Relaxed structures: Nd2CuO4

Films of Nd2CuO4 with (100) faces were cut to different thicknesses. Each has the bulk's composition, and bare surfaces. The in-plane lattice was held at the bulk's, and all atoms relaxed.

The (100) surface of Nd2CuO4 (I4/mmm), 3.9 Å film, spin-polarized, relaxed in PBE:
14
Lattice="11.9968 0 0 0 3.9492 0 0 0 14.9746" pbc="T T F"
Cu 5.998 1.975 6.422
O 0 0 6.546
O 2.871 0 6.513
O 5.998 0 6.54
O 9.125 0 6.513
Nd 1.715 1.975 6.807
Nd 10.281 1.975 6.807
Nd 4.283 0 8.168
Nd 7.714 0 8.168
O 0 1.975 8.434
O 5.998 1.975 8.429
O 3.127 1.975 8.462
O 8.87 1.975 8.462
Cu 0 0 8.553
